Relaxed structures: HfGeO4

In HfGeO4, one Hf atom in 4 was replaced by V, Zr or Nb. All runs used one cell of 24 atoms, in which the atoms and the lattice relaxed.

V substituting for Hf in HfGeO4 (I41/a), 1 in 4, spin-polarized, relaxed in PBE (VASP):
24
Lattice="-2.4303 2.4307 5.2154 2.4303 -2.4307 5.2154 4.8576 4.8585 0" pbc="T T T"
Ge 0 0 0.013
O 1.295 1.555 1.732
O 3.562 3.303 1.732
Ge -0.017 2.406 2.607
Ge 4.874 2.453 2.607
O -0.82 1.082 3.518
O 3.997 1.138 3.463
O 0.861 3.721 3.463
O 5.677 3.777 3.518
O 1.562 1.073 4.381
O 3.296 3.785 4.381
V 0 0 5.216
Ge 2.429 2.429 5.203
O -1.097 1.545 6.069
O 3.732 1.575 6.085
O 1.126 3.283 6.085
O 5.955 3.313 6.069
O 1.085 0.809 6.934
O 3.773 4.05 6.934
Hf -0.006 2.414 7.823
Hf 4.864 2.445 7.823
O 0.867 1.284 9.543
O 3.99 3.575 9.543
Hf 2.429 2.429 10.428

Zr substituting for Hf in HfGeO4 (I41/a), 1 in 4, relaxed in PBE (VASP):
24
Lattice="-2.447 2.4472 5.3088 2.447 -2.4472 5.3088 4.8945 4.8947 0" pbc="T T T"
Hf 2.447 2.447 -0.001
O 1.324 1.597 1.786
O 3.57 3.298 1.786
Hf 2.448 0.002 2.654
Ge 4.889 2.445 2.655
Ge 0.005 2.45 2.655
Hf 2.447 4.893 2.654
O -0.863 1.137 3.517
O 4.041 1.123 3.524
O 0.853 3.772 3.524
O 5.758 3.758 3.517
O 1.598 1.136 4.428
O 3.297 3.759 4.428
Zr 0 0 5.31
Ge 2.447 2.447 5.312
O -1.133 1.601 6.188
O 3.77 1.593 6.176
O 1.125 3.302 6.176
O 6.027 3.294 6.188
O 1.137 0.865 7.099
O 3.758 4.029 7.099
O 0.852 1.325 9.752
O 4.042 3.57 9.752
Ge 0 0 10.614

Nb substituting for Hf in HfGeO4 (I41/a), 1 in 4, spin-polarized, relaxed in PBE (VASP):
24
Lattice="-2.4477 2.4468 5.2503 2.4477 -2.4468 5.2503 4.891 4.889 0" pbc="T T T"
Ge 0 0 0.016
O 1.325 1.595 1.754
O 3.566 3.294 1.754
Hf 2.449 0.003 2.625
Ge -0.006 2.427 2.623
Ge 4.897 2.462 2.623
Hf 2.442 4.886 2.625
O -0.835 1.108 3.532
O 4.053 1.121 3.472
O 0.838 3.768 3.472
O 5.726 3.781 3.532
O 1.611 1.114 4.368
O 3.28 3.775 4.368
Ge 2.445 2.445 5.236
Nb 0 0 5.258
O 3.767 1.599 6.105
O 1.124 3.29 6.105
O -1.136 1.596 6.153
O 6.027 3.293 6.153
O 1.108 0.826 6.992
O 3.783 4.063 6.992
O 0.854 1.306 9.628
O 4.037 3.583 9.628
Hf 2.445 2.445 10.493
